Relaxed structures: RbInW2O8

In RbInW2O8, one W atom in 6 was replaced by V or Ta. All runs used one cell of 36 atoms, in which the atoms and the lattice relaxed.

RbInW2O8 (P-3m1), relaxed in r2SCAN:
{"group": "P-3m1", "cell": {"a": 5.875, "c": 7.58}, "sites": [["In", "1b", 0, 0, 0.5], ["O", "2d", "1/3", "2/3", 0.9728], ["O", "6i", 0.1664, 0.3328, 0.6703], ["Rb", "1a", 0, 0, 0], ["W", "2d", "1/3", "2/3", 0.7437]]}

RbInW2O8 (P-3m1), relaxed in PBEsol:
{"group": "P-3m1", "cell": {"a": 5.875, "c": 7.603}, "sites": [["In", "1b", 0, 0, 0.5], ["O", "2d", "1/3", "2/3", 0.0284], ["O", "6i", 0.1659, 0.3318, 0.3296], ["Rb", "1a", 0, 0, 0], ["W", "2d", "1/3", "2/3", 0.2573]]}

RbInW2O8 (P-3m1), relaxed in HSEsol:
{"group": "P-3m1", "cell": {"a": 5.838, "c": 7.565}, "sites": [["In", "1b", 0, 0, 0.5], ["O", "2d", "1/3", "2/3", 0.0305], ["O", "6i", 0.1665, 0.333, 0.3311], ["Rb", "1a", 0, 0, 0], ["W", "2d", "1/3", "2/3", 0.2582]]}

RbInW2O8 (P-3m1), relaxed in HSE06:
{"group": "P-3m1", "cell": {"a": 5.882, "c": 7.805}, "sites": [["In", "1b", 0, 0, 0.5], ["O", "2d", "1/3", "2/3", 0.9565], ["O", "6i", 0.1671, 0.3342, 0.6645], ["Rb", "1a", 0, 0, 0], ["W", "2d", "1/3", "2/3", 0.7351]]}

V substituting for W in RbInW2O8 (P-3m1), 1 in 6, spin-polarized, relaxed in r2SCAN:
{"group": "R3", "cell": {"a": 10.138, "c": 22.802}, "sites": [["In", "9b", 0.0005, 0.6697, 0.4992], ["O", "3a", 0, 0, 0.0085], ["O", "3a", 0, 0, 0.3483], ["O", "3a", 0, 0, 0.675], ["O", "9b", 0.0002, 0.5003, 0.89], ["O", "9b", 0.0003, 0.5003, 0.5544], ["O", "9b", 0.0019, 0.8405, 0.4452], ["O", "9b", 0.0036, 0.8341, 0.1091], ["O", "9b", 0.0084, 0.3374, 0.9903], ["O", "9b", 0.1648, 0.8309, 0.5584], ["O", "9b", 0.1681, 0.6715, 0.4422], ["Rb", "9b", 0.0096, 0.6678, 0.0003], ["V", "3a", 0, 0, 0.423], ["W", "3a", 0, 0, 0.0847], ["W", "3a", 0, 0, 0.7512], ["W", "9b", 0.0004, 0.3345, 0.5807]]}

V substituting for W in RbInW2O8 (P-3m1), 1 in 6, spin-polarized, relaxed in PBEsol:
{"group": "R3", "cell": {"a": 10.138, "c": 22.88}, "sites": [["In", "9b", 0.0009, 0.6703, 0.4991], ["O", "3a", 0, 0, 0.0089], ["O", "3a", 0, 0, 0.3495], ["O", "3a", 0, 0, 0.6752], ["O", "9b", 0.0004, 0.5008, 0.8899], ["O", "9b", 0.0008, 0.5006, 0.5536], ["O", "9b", 0.0024, 0.8404, 0.4455], ["O", "9b", 0.0041, 0.8338, 0.109], ["O", "9b", 0.0119, 0.3394, 0.9897], ["O", "9b", 0.1637, 0.8301, 0.5591], ["O", "9b", 0.1683, 0.6728, 0.442], ["Rb", "9b", 0.0154, 0.6686, 0.0007], ["V", "3a", 0, 0, 0.4234], ["W", "3a", 0, 0, 0.085], ["W", "3a", 0, 0, 0.7512], ["W", "9b", 0.0004, 0.3347, 0.5803]]}

Ta substituting for W in RbInW2O8 (P-3m1), 1 in 6, spin-polarized, relaxed in r2SCAN:
{"group": "R3", "cell": {"a": 10.206, "c": 22.735}, "sites": [["In", "9b", 0.0006, 0.6672, 0.8333], ["O", "3a", 0, 0, 0.0091], ["O", "3a", 0, 0, 0.3426], ["O", "3a", 0, 0, 0.67], ["O", "9b", 0.0023, 0.8294, 0.7763], ["O", "9b", 0.0029, 0.3362, 0.3245], ["O", "9b", 0.0056, 0.8368, 0.1103], ["O", "9b", 0.1661, 0.8316, 0.2237], ["O", "9b", 0.1661, 0.335, 0.8906], ["O", "9b", 0.1667, 0.3334, 0.5567], ["O", "9b", 0.1679, 0.1644, 0.4437], ["Rb", "9b", 0.0001, 0.6595, 0.6668], ["Ta", "3a", 0, 0, 0.7521], ["W", "3a", 0, 0, 0.0857], ["W", "3a", 0, 0, 0.4192], ["W", "9b", 0.0019, 0.3347, 0.2479]]}

Ta substituting for W in RbInW2O8 (P-3m1), 1 in 6, spin-polarized, relaxed in PBEsol:
{"group": "R3", "cell": {"a": 10.207, "c": 22.795}, "sites": [["In", "9b", 0.0002, 0.6661, 0.1666], ["O", "3a", 0, 0, 0.0095], ["O", "3a", 0, 0, 0.338], ["O", "3a", 0, 0, 0.676], ["O", "9b", 0.0024, 0.8287, 0.443], ["O", "9b", 0.0035, 0.336, 0.9907], ["O", "9b", 0.0055, 0.8363, 0.7769], ["O", "9b", 0.1655, 0.8314, 0.8901], ["O", "9b", 0.1665, 0.8331, 0.2234], ["O", "9b", 0.1669, 0.3349, 0.5576], ["O", "9b", 0.1684, 0.1647, 0.1103], ["Rb", "9b", 0.0001, 0.6612, 0.3336], ["Ta", "3a", 0, 0, 0.4191], ["W", "3a", 0, 0, 0.086], ["W", "3a", 0, 0, 0.7525], ["W", "9b", 0.0019, 0.3344, 0.9142]]}
